Relaxed structures: C4H6N2S3

In C4H6N2S3, every S atom was replaced by O, Se or Te. Each began in the structure of C4H6N2S3, and the atoms and the lattice relaxed within its symmetry.

C4H6N2S3 (P21/c), relaxed in HSE06+D3 (VASP):
{"group": "P2_1/c", "cell": {"a": 9.326, "b": 22.19, "c": 7.59, "beta": 104.67}, "sites": [["C", "4e", 0.0269, 0.6753, 0.0142], ["C", "4e", 0.076, 0.7164, 0.5083], ["C", "4e", 0.1174, 0.0219, 0.7697], ["C", "4e", 0.136, 0.0416, 0.2846], ["C", "4e", 0.339, 0.7327, 0.5305], ["C", "4e", 0.3788, 0.0338, 0.7741], ["C", "4e", 0.4019, 0.5721, 0.1958], ["C", "4e", 0.4176, 0.1985, 0.453], ["H", "4e", 0.0213, 0.1769, 0.3691], ["H", "4e", 0.0614, 0.1771, 0.6111], ["H", "4e", 0.0846, 0.0739, 0.1795], ["H", "4e", 0.0915, 0.6344, 0.018], ["H", "4e", 0.1188, 0.0552, 0.4154], ["H", "4e", 0.254, 0.038, 0.293], ["H", "4e", 0.3027, 0.2008, 0.4609], ["H", "4e", 0.3291, 0.611, 0.17], ["H", "4e", 0.4227, 0.1783, 0.324], ["H", "4e", 0.4437, 0.5632, 0.0765], ["H", "4e", 0.4834, 0.1731, 0.5681], ["H", "4e", 0.4942, 0.5805, 0.314], ["N", "4e", 0.1242, 0.7264, 0.0193], ["N", "4e", 0.1728, 0.5281, 0.2285], ["N", "4e", 0.2702, 0.7166, 0.0307], ["N", "4e", 0.3182, 0.5208, 0.2317], ["S", "4e", 0.0647, 0.5325, 0.7274], ["S", "4e", 0.0955, 0.193, 0.011], ["S", "4e", 0.2264, 0.6699, 0.5172], ["S", "4e", 0.2435, 0.0808, 0.8172], ["S", "4e", 0.4487, 0.5548, 0.713], ["S", "4e", 0.4759, 0.2246, 0.9612]]}

C4H6N2S3 (P21/c), relaxed in rVV10 (our DFT code):
{"group": "P2_1/c", "cell": {"a": 9.298, "b": 21.907, "c": 7.375, "beta": 105.03}, "sites": [["C", "4e", 0.0267, 0.6724, 0.0172], ["C", "4e", 0.0735, 0.7164, 0.51], ["C", "4e", 0.1163, 0.0234, 0.7732], ["C", "4e", 0.1416, 0.0419, 0.2859], ["C", "4e", 0.3414, 0.7319, 0.534], ["C", "4e", 0.3817, 0.0348, 0.7766], ["C", "4e", 0.4036, 0.5741, 0.199], ["C", "4e", 0.4114, 0.1971, 0.4476], ["H", "4e", 0.0216, 0.1739, 0.3618], ["H", "4e", 0.0631, 0.1742, 0.6129], ["H", "4e", 0.0882, 0.0746, 0.1765], ["H", "4e", 0.0928, 0.631, 0.0214], ["H", "4e", 0.1236, 0.0554, 0.4213], ["H", "4e", 0.2608, 0.0381, 0.2948], ["H", "4e", 0.2953, 0.1996, 0.4548], ["H", "4e", 0.3297, 0.6137, 0.1731], ["H", "4e", 0.4174, 0.177, 0.3137], ["H", "4e", 0.4462, 0.5657, 0.0756], ["H", "4e", 0.4791, 0.1716, 0.5673], ["H", "4e", 0.4968, 0.5821, 0.323], ["N", "4e", 0.124, 0.7252, 0.022], ["N", "4e", 0.171, 0.5282, 0.2305], ["N", "4e", 0.2732, 0.7157, 0.0338], ["N", "4e", 0.3193, 0.521, 0.2334], ["S", "4e", 0.0691, 0.5347, 0.7245], ["S", "4e", 0.102, 0.1932, 0.0111], ["S", "4e", 0.2254, 0.6675, 0.5199], ["S", "4e", 0.2459, 0.0839, 0.8228], ["S", "4e", 0.4425, 0.5559, 0.7098], ["S", "4e", 0.4701, 0.2234, 0.9567]]}

C4H6N2Se3 (P21/c), relaxed in HSE06+D3 (VASP):
{"group": "P2_1/c", "cell": {"a": 9.775, "b": 22.679, "c": 7.743, "beta": 103.87}, "sites": [["C", "4e", 0.0416, 0.6748, 0.0245], ["C", "4e", 0.0771, 0.7188, 0.5174], ["C", "4e", 0.1233, 0.0242, 0.7707], ["C", "4e", 0.1264, 0.0472, 0.2877], ["C", "4e", 0.3386, 0.7329, 0.5521], ["C", "4e", 0.3806, 0.034, 0.7706], ["C", "4e", 0.3945, 0.5709, 0.2076], ["C", "4e", 0.4217, 0.1904, 0.4287], ["H", "4e", 0.0129, 0.1766, 0.3681], ["H", "4e", 0.0362, 0.1742, 0.6026], ["H", "4e", 0.0758, 0.0764, 0.1799], ["H", "4e", 0.1011, 0.0597, 0.4118], ["H", "4e", 0.1083, 0.6361, 0.0376], ["H", "4e", 0.2399, 0.0466, 0.3017], ["H", "4e", 0.3125, 0.1896, 0.4386], ["H", "4e", 0.3218, 0.6078, 0.1865], ["H", "4e", 0.4309, 0.1717, 0.303], ["H", "4e", 0.437, 0.5646, 0.091], ["H", "4e", 0.4804, 0.5787, 0.3243], ["H", "4e", 0.4895, 0.1683, 0.5421], ["N", "4e", 0.1296, 0.7267, 0.0317], ["N", "4e", 0.1795, 0.5243, 0.2358], ["N", "4e", 0.2706, 0.7183, 0.0493], ["N", "4e", 0.3186, 0.5184, 0.2373], ["Se", "4e", 0.0677, 0.5333, 0.7312], ["Se", "4e", 0.1062, 0.1978, 0.0117], ["Se", "4e", 0.2244, 0.6651, 0.5327], ["Se", "4e", 0.2496, 0.0884, 0.8151], ["Se", "4e", 0.4373, 0.5527, 0.7209], ["Se", "4e", 0.4676, 0.2266, 0.9323]]}

C4H6N2Se3 (P21/c), relaxed in rVV10 (our DFT code):
{"group": "P2_1/c", "cell": {"a": 9.741, "b": 22.464, "c": 7.534, "beta": 104.11}, "sites": [["C", "4e", 0.0437, 0.6706, 0.0201], ["C", "4e", 0.0744, 0.7204, 0.5115], ["C", "4e", 0.12, 0.0248, 0.7734], ["C", "4e", 0.1334, 0.0492, 0.2911], ["C", "4e", 0.342, 0.7328, 0.5521], ["C", "4e", 0.3818, 0.0348, 0.7728], ["C", "4e", 0.3954, 0.5724, 0.2072], ["C", "4e", 0.4155, 0.1882, 0.4276], ["H", "4e", 0.0114, 0.1719, 0.3689], ["H", "4e", 0.0352, 0.1695, 0.6119], ["H", "4e", 0.0792, 0.0787, 0.1804], ["H", "4e", 0.1088, 0.0608, 0.4208], ["H", "4e", 0.1129, 0.6318, 0.0343], ["H", "4e", 0.2478, 0.0491, 0.3033], ["H", "4e", 0.305, 0.187, 0.4363], ["H", "4e", 0.322, 0.61, 0.1841], ["H", "4e", 0.4271, 0.1693, 0.2983], ["H", "4e", 0.4391, 0.566, 0.0873], ["H", "4e", 0.4816, 0.5804, 0.3292], ["H", "4e", 0.4853, 0.1668, 0.5463], ["N", "4e", 0.1303, 0.7244, 0.0271], ["N", "4e", 0.1762, 0.5247, 0.2354], ["N", "4e", 0.275, 0.7168, 0.0467], ["N", "4e", 0.3185, 0.5187, 0.2369], ["Se", "4e", 0.0752, 0.5341, 0.7304], ["Se", "4e", 0.1142, 0.2007, 0.0236], ["Se", "4e", 0.2227, 0.6636, 0.5311], ["Se", "4e", 0.2498, 0.091, 0.8236], ["Se", "4e", 0.4322, 0.5537, 0.7179], ["Se", "4e", 0.4598, 0.2259, 0.9287]]}

C4H6N2Se3 (P21/c), relaxed in r2SCAN+D3(BJ) (our DFT code):
{"group": "P2_1/c", "cell": {"a": 9.703, "b": 22.53, "c": 7.556, "beta": 104.52}, "sites": [["C", "4e", 0.0416, 0.672, 0.0221], ["C", "4e", 0.0736, 0.7203, 0.514], ["C", "4e", 0.1213, 0.0243, 0.7728], ["C", "4e", 0.1297, 0.048, 0.2899], ["C", "4e", 0.3392, 0.7331, 0.5515], ["C", "4e", 0.3817, 0.0337, 0.7734], ["C", "4e", 0.3941, 0.5722, 0.2086], ["C", "4e", 0.4205, 0.1896, 0.4302], ["H", "4e", 0.013, 0.1736, 0.3682], ["H", "4e", 0.0374, 0.1712, 0.609], ["H", "4e", 0.0762, 0.077, 0.179], ["H", "4e", 0.1045, 0.0599, 0.4174], ["H", "4e", 0.1101, 0.6335, 0.0365], ["H", "4e", 0.2441, 0.048, 0.3041], ["H", "4e", 0.3105, 0.1884, 0.4397], ["H", "4e", 0.3207, 0.6093, 0.1864], ["H", "4e", 0.4306, 0.1706, 0.3019], ["H", "4e", 0.4371, 0.566, 0.0899], ["H", "4e", 0.4808, 0.58, 0.3298], ["H", "4e", 0.4906, 0.1681, 0.5475], ["N", "4e", 0.129, 0.7249, 0.0295], ["N", "4e", 0.1768, 0.5249, 0.236], ["N", "4e", 0.2722, 0.7171, 0.0481], ["N", "4e", 0.3177, 0.5191, 0.2377], ["Se", "4e", 0.0717, 0.5337, 0.7311], ["Se", "4e", 0.1126, 0.2007, 0.0184], ["Se", "4e", 0.2214, 0.6652, 0.5309], ["Se", "4e", 0.2504, 0.0889, 0.8208], ["Se", "4e", 0.4339, 0.5517, 0.7164], ["Se", "4e", 0.465, 0.2263, 0.9316]]}

C4H6N2Te3 (P21/c), relaxed in HSE06+D3 (VASP):
{"group": "P2_1/c", "cell": {"a": 10.696, "b": 23.538, "c": 8.087, "beta": 104.94}, "sites": [["C", "4e", 0.0636, 0.6765, 0.028], ["C", "4e", 0.0834, 0.7203, 0.5256], ["C", "4e", 0.1084, 0.0526, 0.3042], ["C", "4e", 0.1315, 0.0289, 0.7761], ["C", "4e", 0.3347, 0.7314, 0.5778], ["C", "4e", 0.3746, 0.5649, 0.2095], ["C", "4e", 0.375, 0.0366, 0.7724], ["C", "4e", 0.4381, 0.1815, 0.3931], ["H", "4e", 0.0048, 0.1741, 0.5979], ["H", "4e", 0.0096, 0.6764, 0.1257], ["H", "4e", 0.0674, 0.0631, 0.4101], ["H", "4e", 0.0696, 0.0797, 0.1938], ["H", "4e", 0.1303, 0.641, 0.0459], ["H", "4e", 0.2136, 0.0554, 0.3432], ["H", "4e", 0.3067, 0.5995, 0.2038], ["H", "4e", 0.3381, 0.1759, 0.3984], ["H", "4e", 0.4026, 0.5616, 0.0894], ["H", "4e", 0.4533, 0.1634, 0.2761], ["H", "4e", 0.4607, 0.5719, 0.3141], ["H", "4e", 0.496, 0.6637, 0.9932], ["N", "4e", 0.1378, 0.7287, 0.0398], ["N", "4e", 0.1847, 0.5169, 0.2403], ["N", "4e", 0.2691, 0.7222, 0.0652], ["N", "4e", 0.3128, 0.5125, 0.2417], ["Te", "4e", 0.0656, 0.5338, 0.7381], ["Te", "4e", 0.1096, 0.2022, 0.0148], ["Te", "4e", 0.2221, 0.6577, 0.5528], ["Te", "4e", 0.2563, 0.0988, 0.8284], ["Te", "4e", 0.4362, 0.5524, 0.7262], ["Te", "4e", 0.4658, 0.2293, 0.8886]]}

C4H6N2Te3 (P21/c), relaxed in rVV10 (our DFT code):
{"group": "P2_1/c", "cell": {"a": 10.461, "b": 23.482, "c": 7.878, "beta": 105.39}, "sites": [["C", "4e", 0.062, 0.6702, 0.0167], ["C", "4e", 0.0743, 0.7247, 0.5146], ["C", "4e", 0.1184, 0.0609, 0.2929], ["C", "4e", 0.1258, 0.0245, 0.7738], ["C", "4e", 0.3366, 0.7326, 0.5742], ["C", "4e", 0.3779, 0.0328, 0.7692], ["C", "4e", 0.3818, 0.571, 0.2203], ["C", "4e", 0.4307, 0.1794, 0.401], ["H", "4e", 0.0003, 0.665, 0.8809], ["H", "4e", 0.0027, 0.1712, 0.394], ["H", "4e", 0.0668, 0.0851, 0.1761], ["H", "4e", 0.0845, 0.0726, 0.4081], ["H", "4e", 0.1336, 0.6355, 0.0513], ["H", "4e", 0.226, 0.0659, 0.3188], ["H", "4e", 0.3139, 0.6063, 0.2209], ["H", "4e", 0.333, 0.1734, 0.4244], ["H", "4e", 0.4094, 0.5697, 0.0952], ["H", "4e", 0.4355, 0.1602, 0.2761], ["H", "4e", 0.4718, 0.5757, 0.3294], ["H", "4e", 0.4905, 0.6636, 0.9878], ["N", "4e", 0.1345, 0.7243, 0.0308], ["N", "4e", 0.1819, 0.5223, 0.2426], ["N", "4e", 0.2723, 0.7195, 0.0594], ["N", "4e", 0.3156, 0.5176, 0.2445], ["Te", "4e", 0.08, 0.5291, 0.7445], ["Te", "4e", 0.1284, 0.2097, 0.0315], ["Te", "4e", 0.2142, 0.6583, 0.5457], ["Te", "4e", 0.2546, 0.097, 0.8257], ["Te", "4e", 0.4267, 0.5495, 0.7328], ["Te", "4e", 0.4546, 0.2292, 0.8832]]}

C4H6N2Te3 (P21/c), relaxed in r2SCAN+D3(BJ) (our DFT code):
{"group": "P2_1/c", "cell": {"a": 10.485, "b": 23.501, "c": 7.902, "beta": 105.3}, "sites": [["C", "4e", 0.0603, 0.673, 0.0224], ["C", "4e", 0.0746, 0.723, 0.5197], ["C", "4e", 0.1099, 0.0582, 0.2943], ["C", "4e", 0.13, 0.0256, 0.7735], ["C", "4e", 0.3332, 0.7316, 0.5767], ["C", "4e", 0.3794, 0.0332, 0.7694], ["C", "4e", 0.3817, 0.5697, 0.2202], ["C", "4e", 0.4369, 0.1816, 0.4003], ["H", "4e", 0.001, 0.1737, 0.3856], ["H", "4e", 0.0035, 0.1688, 0.6107], ["H", "4e", 0.0628, 0.0823, 0.1772], ["H", "4e", 0.0717, 0.0699, 0.4046], ["H", "4e", 0.1308, 0.6383, 0.0518], ["H", "4e", 0.2168, 0.0631, 0.3265], ["H", "4e", 0.3131, 0.6043, 0.2177], ["H", "4e", 0.3398, 0.1757, 0.4226], ["H", "4e", 0.411, 0.5679, 0.0977], ["H", "4e", 0.4416, 0.163, 0.2762], ["H", "4e", 0.4695, 0.5749, 0.3295], ["H", "4e", 0.4862, 0.6652, 0.9901], ["N", "4e", 0.1335, 0.7263, 0.036], ["N", "4e", 0.1853, 0.5211, 0.243], ["N", "4e", 0.2687, 0.721, 0.0635], ["N", "4e", 0.3166, 0.5166, 0.2444], ["Te", "4e", 0.0723, 0.5303, 0.7451], ["Te", "4e", 0.1243, 0.2072, 0.0255], ["Te", "4e", 0.2139, 0.6585, 0.5495], ["Te", "4e", 0.2572, 0.0965, 0.8218], ["Te", "4e", 0.4272, 0.5484, 0.7284], ["Te", "4e", 0.4624, 0.2285, 0.8874]]}

C4H6N2Se3 (P21/c), held on the lattice of C4H6N2S3, relaxed in HSE06+D3 (VASP):
{"group": "P2_1/c", "cell": {"a": 9.329, "b": 22.206, "c": 7.58, "beta": 104.86}, "sites": [["C", "4e", 0.0324, 0.6714, 0.0038], ["C", "4e", 0.0689, 0.7204, 0.4956], ["C", "4e", 0.1113, 0.0205, 0.7706], ["C", "4e", 0.1494, 0.0522, 0.3037], ["C", "4e", 0.3428, 0.7339, 0.5321], ["C", "4e", 0.3803, 0.0318, 0.7752], ["C", "4e", 0.3966, 0.5738, 0.1969], ["C", "4e", 0.4124, 0.1875, 0.4587], ["H", "4e", 0.0244, 0.1735, 0.3871], ["H", "4e", 0.0504, 0.171, 0.6271], ["H", "4e", 0.0985, 0.0833, 0.1947], ["H", "4e", 0.1018, 0.6316, 0.0184], ["H", "4e", 0.1183, 0.0633, 0.4284], ["H", "4e", 0.2693, 0.052, 0.3257], ["H", "4e", 0.3014, 0.1856, 0.4794], ["H", "4e", 0.3219, 0.612, 0.1685], ["H", "4e", 0.415, 0.1677, 0.3286], ["H", "4e", 0.4413, 0.5651, 0.0797], ["H", "4e", 0.4872, 0.5829, 0.317], ["H", "4e", 0.4923, 0.1663, 0.5715], ["N", "4e", 0.1247, 0.7241, 0.0115], ["N", "4e", 0.1697, 0.5283, 0.2279], ["N", "4e", 0.2725, 0.7159, 0.0297], ["N", "4e", 0.3157, 0.5215, 0.2323], ["Se", "4e", 0.0892, 0.5294, 0.7339], ["Se", "4e", 0.1238, 0.1995, 0.037], ["Se", "4e", 0.2216, 0.6652, 0.5114], ["Se", "4e", 0.2449, 0.0854, 0.8297], ["Se", "4e", 0.4298, 0.5529, 0.7118], ["Se", "4e", 0.4544, 0.2275, 0.9537]]}

C4H6N2Se3 (P21/c), held on the lattice of C4H6N2S3, relaxed in rVV10 (our DFT code):
{"group": "P2_1/c", "cell": {"a": 9.298, "b": 21.907, "c": 7.376, "beta": 105.04}, "sites": [["C", "4e", 0.0339, 0.6674, 0.0032], ["C", "4e", 0.0663, 0.7216, 0.4908], ["C", "4e", 0.1094, 0.021, 0.7734], ["C", "4e", 0.1536, 0.054, 0.306], ["C", "4e", 0.3456, 0.7336, 0.5305], ["C", "4e", 0.3821, 0.0321, 0.7768], ["C", "4e", 0.3992, 0.5763, 0.1999], ["C", "4e", 0.4093, 0.1851, 0.4626], ["H", "4e", 0.0214, 0.1693, 0.3822], ["H", "4e", 0.0514, 0.1669, 0.6312], ["H", "4e", 0.0978, 0.0852, 0.1938], ["H", "4e", 0.1047, 0.6271, 0.0171], ["H", "4e", 0.1237, 0.0641, 0.4366], ["H", "4e", 0.2743, 0.0549, 0.3256], ["H", "4e", 0.2964, 0.1822, 0.48], ["H", "4e", 0.3243, 0.6154, 0.1715], ["H", "4e", 0.416, 0.1654, 0.3289], ["H", "4e", 0.4446, 0.568, 0.0788], ["H", "4e", 0.4904, 0.5847, 0.3257], ["H", "4e", 0.4907, 0.1649, 0.5816], ["N", "4e", 0.1253, 0.722, 0.0087], ["N", "4e", 0.1672, 0.5291, 0.2281], ["N", "4e", 0.2764, 0.7145, 0.0266], ["N", "4e", 0.3165, 0.5224, 0.2326], ["Se", "4e", 0.0948, 0.5306, 0.7333], ["Se", "4e", 0.1313, 0.202, 0.0485], ["Se", "4e", 0.2196, 0.663, 0.5098], ["Se", "4e", 0.2469, 0.0879, 0.8385], ["Se", "4e", 0.425, 0.5537, 0.7114], ["Se", "4e", 0.448, 0.2265, 0.9549]]}

C4H6N2Se3 (P21/c), held on the lattice of C4H6N2S3, relaxed in r2SCAN+D3(BJ) (our DFT code):
{"group": "P2_1/c", "cell": {"a": 9.269, "b": 22.073, "c": 7.4, "beta": 105.71}, "sites": [["C", "4e", 0.0312, 0.6694, 0.0045], ["C", "4e", 0.066, 0.7214, 0.4932], ["C", "4e", 0.1096, 0.021, 0.7719], ["C", "4e", 0.151, 0.0525, 0.3032], ["C", "4e", 0.3432, 0.7343, 0.5304], ["C", "4e", 0.3811, 0.0315, 0.7766], ["C", "4e", 0.396, 0.5752, 0.1995], ["C", "4e", 0.4137, 0.1861, 0.4638], ["H", "4e", 0.0239, 0.1717, 0.3829], ["H", "4e", 0.0539, 0.1692, 0.6298], ["H", "4e", 0.0964, 0.0828, 0.1896], ["H", "4e", 0.1014, 0.6295, 0.0192], ["H", "4e", 0.1197, 0.0632, 0.4305], ["H", "4e", 0.2718, 0.0533, 0.3263], ["H", "4e", 0.3025, 0.1834, 0.4851], ["H", "4e", 0.3204, 0.6135, 0.1705], ["H", "4e", 0.4156, 0.1664, 0.3301], ["H", "4e", 0.4407, 0.567, 0.0799], ["H", "4e", 0.4876, 0.5839, 0.3246], ["H", "4e", 0.4972, 0.1658, 0.5801], ["N", "4e", 0.1239, 0.7228, 0.0111], ["N", "4e", 0.1667, 0.5285, 0.228], ["N", "4e", 0.2735, 0.7148, 0.0285], ["N", "4e", 0.3145, 0.5221, 0.2323], ["Se", "4e", 0.0922, 0.5305, 0.7339], ["Se", "4e", 0.1292, 0.2016, 0.0421], ["Se", "4e", 0.2195, 0.665, 0.5092], ["Se", "4e", 0.2467, 0.0862, 0.8345], ["Se", "4e", 0.4271, 0.5517, 0.7096], ["Se", "4e", 0.4528, 0.2277, 0.9564]]}
